Relaxed structures: Hg2Zn2Se2TeS

Films of Hg2Zn2Se2TeS with (11-20) faces were cut to different thicknesses. Each has the bulk's composition, and bare surfaces. Indices refer to the conventional cell of the ordered crystal (R3m). The in-plane lattice was held at the bulk's, and all atoms relaxed.

The (11-20) surface of Hg2Zn2Se2TeS (R3m), 4.3 Å film, relaxed in PBE:
16
Lattice="14.1735 0 0 -1.2917 7.2976 0 0 0 15.1394" pbc="T T F"
Se 0.785 1.683 6.19
Te 3.167 7.009 6.17
Se 7.397 5.097 6.251
S 10.937 3.43 6.737
Hg 5.8 7.032 7.143
Zn 3.009 1.67 7.179
Hg 13.406 3.497 7.305
Zn 9.599 5.245 7.254
Hg 12.76 7.146 7.835
Zn 10.245 1.596 7.886
Hg 6.446 3.383 7.997
Zn 2.364 5.318 7.96
S 10.291 7.079 8.402
Se 8.043 1.448 8.888
Se 0.139 5.332 8.949
Te 3.813 3.36 8.969

The (11-20) surface of Hg2Zn2Se2TeS (R3m), 6.4 Å film, relaxed in PBE:
24
Lattice="14.1735 0 0 -1.2917 7.2976 0 0 0 17.2788" pbc="T T F"
Te 3.063 6.815 6.249
Se 0.674 1.352 6.255
Se 7.446 5.057 6.277
S 10.806 3.358 6.681
Hg 5.768 7.01 6.812
Zn 2.982 1.63 6.926
Hg 13.289 3.33 6.878
Zn 9.688 5.34 7.143
Hg 0.055 0.186 8.639
Se 7.983 1.469 8.639
Zn 10.382 2.067 8.639
Te 3.891 3.384 8.639
Hg 6.788 3.899 8.639
Se 0.094 5.146 8.639
Zn 2.517 5.712 8.639
S 10.278 7.045 8.639
Zn 9.688 5.34 10.135
Zn 2.982 1.63 10.352
Hg 13.289 3.33 10.401
Hg 5.768 7.01 10.466
S 10.806 3.358 10.598
Se 0.674 1.352 11.024
Se 7.446 5.057 11.002
Te 3.063 6.815 11.029

The (11-20) surface of Hg2Zn2Se2TeS (R3m), 8.6 Å film, relaxed in PBE:
32
Lattice="14.1735 0 0 -1.2917 7.2976 0 0 0 19.4182" pbc="T T F"
Se 0.642 1.427 6.134
Se 7.48 5.125 6.191
Te 3.126 6.833 6.176
S 10.838 3.341 6.819
Zn 2.927 1.545 6.95
Hg 5.804 7.029 6.972
Hg 13.345 3.369 7.095
Zn 9.632 5.266 7.307
Hg 6.609 3.64 8.196
Hg 14.08 0.017 8.266
Zn 2.501 5.618 8.436
Zn 10.392 1.966 8.644
Te 3.815 3.287 8.672
S 10.24 6.985 8.739
Se 7.977 1.424 8.816
Se 0.087 5.157 8.809
Se 0.733 1.508 10.61
Se 7.331 5.073 10.602
S 10.886 3.336 10.679
Te 3.169 6.936 10.746
Zn 9.746 5.615 10.774
Zn 3.147 1.969 10.982
Hg 13.434 3.666 11.152
Hg 5.964 7.289 11.222
Zn 10.278 1.618 12.111
Hg 12.699 7.017 12.324
Hg 6.45 3.38 12.446
Zn 2.281 5.194 12.468
S 10.192 6.99 12.6
Se 8.126 1.476 13.227
Te 3.772 3.184 13.243
Se -0.004 5.076 13.284

The (11-20) surface of Hg2Zn2Se2TeS (R3m), 10.7 Å film, relaxed in PBE:
40
Lattice="14.1735 0 0 -1.2917 7.2976 0 0 0 21.5576" pbc="T T F"
Se 0.633 1.298 6.175
Te 3.08 6.779 6.168
Se 7.517 5.078 6.259
Hg 5.768 6.953 6.837
Zn 2.932 1.532 6.907
Hg 13.252 3.218 6.935
S 10.772 3.33 6.903
Zn 9.646 5.308 7.394
Hg 6.673 3.737 8.417
Hg 14.137 0.105 8.509
Zn 2.483 5.598 8.481
Se 7.99 1.411 8.635
Te 3.834 3.29 8.595
Se 0.059 5.108 8.58
Zn 10.398 1.988 8.802
S 10.254 7.003 8.849
Se 0.683 1.457 10.779
Zn 3.124 1.918 10.779
S 10.857 3.305 10.779
Hg 13.434 3.766 10.779
Se 7.364 5.025 10.779
Zn 9.781 5.621 10.779
Te 3.098 6.871 10.779
Hg 5.893 7.285 10.779
S 10.254 7.003 12.709
Zn 10.398 1.988 12.756
Se 7.99 1.411 12.922
Hg 14.137 0.105 13.049
Te 3.834 3.29 12.963
Se 0.059 5.108 12.977
Hg 6.673 3.737 13.14
Zn 2.483 5.598 13.076
Zn 9.646 5.308 14.164
Hg 13.252 3.218 14.622
Zn 2.932 1.532 14.651
S 10.772 3.33 14.654
Hg 5.768 6.953 14.721
Se 7.517 5.078 15.299
Se 0.633 1.298 15.383
Te 3.08 6.779 15.39
